Relaxed structures: SrCaSnGeSe4

The Ca and Ge atoms of SrCaSnGeSe4 were arranged in different patterns on the sites that they share. All patterns used one cell of 24 atoms with 6 of these sites, and the atoms and the lattice relaxed.

SrCaSnGeSe4 (P2/m), relaxed in HSE06:
{"group": "P2/m", "cell": {"a": 7.348, "b": 4.243, "c": 7.385, "beta": 109.35}, "sites": [["Ca", "1e", 0.5, 0.5, 0], ["Ge", "1f", 0, 0.5, 0.5], ["Se", "2m", 0.245, 0, 0.7403], ["Se", "2n", 0.2512, 0.5, 0.2572], ["Sn", "1g", 0.5, 0, 0.5], ["Sr", "1a", 0, 0, 0]]}

SrCaSnGeSe4 (started in P2/m), relaxed in PBEsol (doubtful: it relaxed to a cell whose proportions differ from the given one's by over 8%):
{"group": "P-1", "cell": {"a": 4.192, "b": 7.259, "c": 7.316, "alpha": 70.71, "beta": 89.99, "gamma": 89.99}, "sites": [["Ca", "1e", 0.5, 0.5, 0], ["Ge", "1f", 0.5, 0, 0.5], ["Se", "2i", 0.0001, 0.245, 0.2598], ["Se", "2i", 0.5, 0.2513, 0.7431], ["Sn", "1g", 0, 0.5, 0.5], ["Sr", "1a", 0, 0, 0]]}

SrCaSnGeSe4 (P2/m), relaxed in r2SCAN:
{"group": "P2/m", "cell": {"a": 7.353, "b": 4.246, "c": 7.386, "beta": 109.36}, "sites": [["Ca", "1e", 0.5, 0.5, 0], ["Ge", "1f", 0, 0.5, 0.5], ["Se", "2m", 0.2462, 0, 0.7414], ["Se", "2n", 0.252, 0.5, 0.2562], ["Sn", "1g", 0.5, 0, 0.5], ["Sr", "1a", 0, 0, 0]]}

SrCaSnGeSe4 (P2/m), relaxed in r2SCAN+rVV10:
{"group": "P2/m", "cell": {"a": 7.313, "b": 4.224, "c": 7.355, "beta": 109.34}, "sites": [["Ca", "1e", 0.5, 0.5, 0], ["Ge", "1f", 0, 0.5, 0.5], ["Se", "2m", 0.2462, 0, 0.7413], ["Se", "2n", 0.252, 0.5, 0.2563], ["Sn", "1g", 0.5, 0, 0.5], ["Sr", "1a", 0, 0, 0]]}

SrCaSnGeSe4 (P-1), unstable to distortion according to a learned potential, relaxed in PBEsol (doubtful: it relaxed to a cell whose proportions differ from the given one's by over 8%):
{"group": "P-1", "cell": {"a": 8.405, "b": 8.465, "c": 11.11, "alpha": 101.09, "beta": 100.95, "gamma": 119.73}, "sites": [["Ca", "1b", 0, 0, 0.5], ["Ca", "2i", 0.1723, 0.5029, 0.1703], ["Ge", "1h", 0.5, 0.5, 0.5], ["Ge", "2i", 0.3103, 0.9529, 0.828], ["Se", "2i", 0.0795, 0.7466, 0.332], ["Se", "2i", 0.0815, 0.2544, 0.334], ["Se", "2i", 0.2526, 0.2565, 0.0008], ["Se", "2i", 0.2542, 0.7549, 0.9892], ["Se", "2i", 0.4088, 0.7465, 0.6689], ["Se", "2i", 0.4182, 0.2629, 0.6585], ["Sn", "1g", 0, 0.5, 0.5], ["Sn", "2i", 0.3379, 0.4922, 0.8335], ["Sr", "1f", 0.5, 0, 0.5], ["Sr", "2i", 0.1683, 0.0013, 0.1645]]}

SrCaSnGeSe4 (P-1), unstable to distortion according to a learned potential, relaxed in r2SCAN:
{"group": "P-1", "cell": {"a": 8.489, "b": 8.612, "c": 11.247, "alpha": 68.22, "beta": 79.53, "gamma": 60.83}, "sites": [["Ca", "1f", 0.5, 0, 0.5], ["Ca", "2i", 0.1682, 0.5104, 0.8261], ["Ge", "1h", 0.5, 0.5, 0.5], ["Ge", "2i", 0.1291, 0.0821, 0.8193], ["Se", "2i", 0.0039, 0.2594, 0.9795], ["Se", "2i", 0.1612, 0.7448, 0.3307], ["Se", "2i", 0.1695, 0.2487, 0.3331], ["Se", "2i", 0.3259, 0.2563, 0.6659], ["Se", "2i", 0.3487, 0.7354, 0.6533], ["Se", "2i", 0.4854, 0.267, 0.9931], ["Sn", "1g", 0, 0.5, 0.5], ["Sn", "2i", 0.3538, 0.4836, 0.1658], ["Sr", "1b", 0, 0, 0.5], ["Sr", "2i", 0.3316, 0.0004, 0.1608]]}

SrCaSnGeSe4 (P-1), unstable to distortion according to a learned potential, relaxed in r2SCAN+rVV10:
{"group": "P-1", "cell": {"a": 8.448, "b": 8.554, "c": 11.184, "alpha": 68.08, "beta": 79.39, "gamma": 60.67}, "sites": [["Ca", "1f", 0.5, 0, 0.5], ["Ca", "2i", 0.1677, 0.5093, 0.8275], ["Ge", "1h", 0.5, 0.5, 0.5], ["Ge", "2i", 0.1323, 0.0735, 0.8216], ["Se", "2i", 0.0029, 0.2556, 0.9823], ["Se", "2i", 0.1614, 0.7454, 0.3307], ["Se", "2i", 0.169, 0.25, 0.3328], ["Se", "2i", 0.3261, 0.2557, 0.6661], ["Se", "2i", 0.3474, 0.7362, 0.6548], ["Se", "2i", 0.4879, 0.2645, 0.9946], ["Sn", "1g", 0, 0.5, 0.5], ["Sn", "2i", 0.3521, 0.4857, 0.1658], ["Sr", "1b", 0, 0, 0.5], ["Sr", "2i", 0.3321, 0.9998, 0.162]]}

SrCaSnGeSe4 (P1), relaxed in PBEsol (doubtful: it relaxed to a cell whose proportions differ from the given one's by over 8%):
24
Lattice="7.3449 -4.2433 0.0348 -2.4691 4.2442 6.9281 -7.302 -8.4124 -0.0667" pbc="T T T"
Sr 0.034 -8.399 -0.014
Ca -3.665 -6.388 -0.019
Ca 3.665 -2.133 0.023
Ge 3.524 -6 0.126
Se 1.412 -6.271 1.646
Se -2.472 -8.472 1.678
Se -6.077 -6.308 1.683
Se 4.813 -4.278 1.701
Se 1.141 -2.139 1.823
Se -2.35 -4.249 1.89
Ca -1.148 -10.484 3.414
Ge -1.092 -2.375 3.372
Ge -1.361 -6.08 3.531
Sn 2.5 -4.222 3.514
Sn -4.924 -4.139 3.461
Sn 2.497 -0.05 3.474
Se -0.086 -4.281 5.016
Se -3.598 -6.272 5.068
Se 3.751 -2.113 5.092
Se -7.268 -4.226 5.166
Se -3.764 -2.09 5.175
Se 0.084 -0.046 5.285
Sr -2.479 0.02 6.885
Sr 4.863 -0.019 6.937

SrCaSnGeSe4 (P1), relaxed in r2SCAN:
24
Lattice="7.4952 -4.3672 0.0187 -2.5357 4.3676 7.0339 -7.3908 -8.5537 -0.0925" pbc="T T T"
Sr 0.07 -8.556 -0.034
Ca -3.732 -6.549 -0.017
Ca 3.743 -2.187 0.013
Ge 3.585 -6.02 0.12
Se 1.512 -6.377 1.608
Se -2.502 -8.666 1.652
Se -6.171 -6.403 1.669
Se 4.889 -4.317 1.69
Se 1.149 -2.205 1.842
Se -2.335 -4.354 1.931
Ca -1.099 -10.667 3.407
Ge -1.002 -2.553 3.354
Sn -5.025 -4.156 3.541
Sn 2.573 -0.077 3.522
Ge -1.418 -6.14 3.592
Sn 2.621 -4.33 3.552
Se -0.097 -4.401 5.04
Se -3.635 -6.354 5.113
Se 3.88 -2.162 5.103
Se -7.362 -4.303 5.245
Se -3.916 -2.092 5.284
Se 0.107 0.028 5.397
Sr -2.525 0.047 6.951
Sr 4.934 -0.025 7.025

SrCaSnGeSe4 (P1), relaxed in r2SCAN+rVV10:
24
Lattice="7.435 -4.3178 0.0228 -2.5116 4.3178 6.9883 -7.3507 -8.4898 -0.0819" pbc="T T T"
Sr 0.056 -8.485 -0.025
Ca -3.704 -6.471 -0.015
Ca 3.713 -2.165 0.016
Ge 3.558 -6.007 0.123
Se 1.476 -6.33 1.617
Se -2.488 -8.585 1.66
Se -6.131 -6.358 1.675
Se 4.86 -4.298 1.69
Se 1.145 -2.178 1.831
Se -2.341 -4.311 1.913
Ge -1.02 -2.487 3.35
Ca -1.113 -10.595 3.405
Sn 2.579 -4.287 3.541
Sn -4.989 -4.141 3.506
Sn 2.542 -0.063 3.5
Ge -1.397 -6.107 3.565
Se -0.091 -4.352 5.028
Se -3.619 -6.315 5.092
Se 3.829 -2.144 5.091
Se -7.322 -4.27 5.213
Se -3.864 -2.086 5.242
Se 0.098 0 5.349
Sr -2.51 0.038 6.918
Sr 4.903 -0.023 6.982
